Relaxed structures: NaCoO2

A uniaxial stress strained NaCoO2 along [1-100]. Positive strain is tensile. Indices refer to the conventional cell of the ordered crystal (R-3m). The atoms and the rest of the lattice relaxed, so that the only stress is the imposed one.

NaCoO2 (R-3m), relaxed in WC (SIESTA):
{"group": "R-3m", "cell": {"a": 2.903, "c": 15.414}, "sites": [["Co", "3b", 0, 0, 0.5], ["Na", "3a", 0, 0, 0], ["O", "6c", 0, 0, 0.2293]]}

NaCoO2 (R-3m), -1% uniaxial strain along [1-100], relaxed in PBEsol (VASP):
{"group": "C2/m", "cell": {"a": 4.956, "b": 2.898, "c": 5.406, "beta": 108.04}, "sites": [["Co", "2d", 0, 0.5, 0.5], ["Na", "2a", 0, 0, 0], ["O", "4i", 0.2293, 0, 0.6877]]}

NaCoO2 (R-3m), -1% uniaxial strain along [1-100], relaxed in WC (SIESTA):
{"group": "C2/m", "cell": {"a": 4.979, "b": 2.911, "c": 5.417, "beta": 108.06}, "sites": [["Co", "2d", 0, 0.5, 0.5], ["Na", "2a", 0, 0, 0], ["O", "4i", 0.2295, 0, 0.6883]]}

NaCoO2 (R-3m), -0.5% uniaxial strain along [1-100], relaxed in PBEsol (VASP):
{"group": "C2/m", "cell": {"a": 4.981, "b": 2.894, "c": 5.399, "beta": 108.03}, "sites": [["Co", "2d", 0, 0.5, 0.5], ["Na", "2a", 0, 0, 0], ["O", "4i", 0.2292, 0, 0.6875]]}

NaCoO2 (R-3m), -0.5% uniaxial strain along [1-100], relaxed in WC (SIESTA):
{"group": "C2/m", "cell": {"a": 5.004, "b": 2.907, "c": 5.41, "beta": 108.06}, "sites": [["Co", "2d", 0, 0.5, 0.5], ["Na", "2a", 0, 0, 0], ["O", "4i", 0.2294, 0, 0.6881]]}

NaCoO2 (R-3m), +0.5% uniaxial strain along [1-100], relaxed in PBEsol (VASP):
{"group": "C2/m", "cell": {"a": 5.031, "b": 2.887, "c": 5.385, "beta": 108.04}, "sites": [["Co", "2d", 0, 0.5, 0.5], ["Na", "2a", 0, 0, 0], ["O", "4i", 0.229, 0, 0.6871]]}

NaCoO2 (R-3m), +0.5% uniaxial strain along [1-100], relaxed in WC (SIESTA):
{"group": "C2/m", "cell": {"a": 5.054, "b": 2.9, "c": 5.398, "beta": 108.08}, "sites": [["Co", "2d", 0, 0.5, 0.5], ["Na", "2a", 0, 0, 0], ["O", "4i", 0.2292, 0, 0.6877]]}

NaCoO2 (R-3m), +1% uniaxial strain along [1-100], relaxed in PBEsol (VASP):
{"group": "C2/m", "cell": {"a": 5.056, "b": 2.883, "c": 5.379, "beta": 108.05}, "sites": [["Co", "2d", 0, 0.5, 0.5], ["Na", "2a", 0, 0, 0], ["O", "4i", 0.2289, 0, 0.6869]]}

NaCoO2 (R-3m), +1% uniaxial strain along [1-100], relaxed in WC (SIESTA):
{"group": "C2/m", "cell": {"a": 5.079, "b": 2.897, "c": 5.392, "beta": 108.1}, "sites": [["Co", "2d", 0, 0.5, 0.5], ["Na", "2a", 0, 0, 0], ["O", "4i", 0.2291, 0, 0.6875]]}

NaCoO2 (R-3m), +1% uniaxial strain along [1-100], other dimensions held, relaxed in PBEsol (VASP):
{"group": "C2/m", "cell": {"a": 5.056, "b": 2.89, "c": 5.397, "beta": 108.2}, "sites": [["Co", "2d", 0, 0.5, 0.5], ["Na", "2a", 0, 0, 0], ["O", "4i", 0.2291, 0, 0.6865]]}

NaCoO2 (R-3m), +1% uniaxial strain along [1-100], other dimensions held, relaxed in WC (SIESTA):
{"group": "C2/m", "cell": {"a": 5.079, "b": 2.904, "c": 5.41, "beta": 108.24}, "sites": [["Co", "2d", 0, 0.5, 0.5], ["Na", "2a", 0, 0, 0], ["O", "4i", 0.2293, 0, 0.6871]]}
